Relaxed structures: Ti2TaMo2

In Ti2TaMo2, every Ta atom was replaced by V, Zr or Hf. Each began in the structure of Ti2TaMo2, and the atoms and the lattice relaxed within its symmetry.

Ti2ZrMo2 (R-3m), relaxed in PBEsol:
{"group": "R-3m", "cell": {"a": 4.545, "c": 14.126}, "sites": [["Mo", "6c", 0, 0, 0.4109], ["Ti", "6c", 0, 0, 0.21], ["Zr", "3a", 0, 0, 0]]}

Ti2ZrMo2 (R-3m), relaxed in r2SCAN+SOC:
{"group": "R-3m", "cell": {"a": 4.589, "c": 14.329}, "sites": [["Mo", "6c", 0, 0, 0.4117], ["Ti", "6c", 0, 0, 0.2116], ["Zr", "3a", 0, 0, 0]]}

Ti2HfMo2 (R-3m), relaxed in PBEsol:
{"group": "R-3m", "cell": {"a": 4.536, "c": 14.083}, "sites": [["Hf", "3a", 0, 0, 0], ["Mo", "6c", 0, 0, 0.4107], ["Ti", "6c", 0, 0, 0.2112]]}

Ti2HfMo2 (R-3m), relaxed in r2SCAN+SOC:
{"group": "R-3m", "cell": {"a": 4.573, "c": 14.267}, "sites": [["Hf", "3a", 0, 0, 0], ["Mo", "6c", 0, 0, 0.4113], ["Ti", "6c", 0, 0, 0.2125]]}

Ti2HfMo2 (R-3m), held on the lattice of Ti2TaMo2, relaxed in r2SCAN:
{"group": "R-3m", "cell": {"a": 4.504, "c": 14.009}, "sites": [["Hf", "3a", 0, 0, 0], ["Mo", "6c", 0, 0, 0.4107], ["Ti", "6c", 0, 0, 0.2115]]}

Ti2HfMo2 (R-3m), held on the lattice of Ti2TaMo2, relaxed in PBEsol:
{"group": "R-3m", "cell": {"a": 4.469, "c": 13.854}, "sites": [["Hf", "3a", 0, 0, 0], ["Mo", "6c", 0, 0, 0.4099], ["Ti", "6c", 0, 0, 0.2101]]}

Ti2HfMo2 (R-3m), held on the lattice of Ti2TaMo2, relaxed in r2SCAN+SOC:
{"group": "R-3m", "cell": {"a": 4.504, "c": 14.002}, "sites": [["Hf", "3a", 0, 0, 0], ["Mo", "6c", 0, 0, 0.4106], ["Ti", "6c", 0, 0, 0.2114]]}
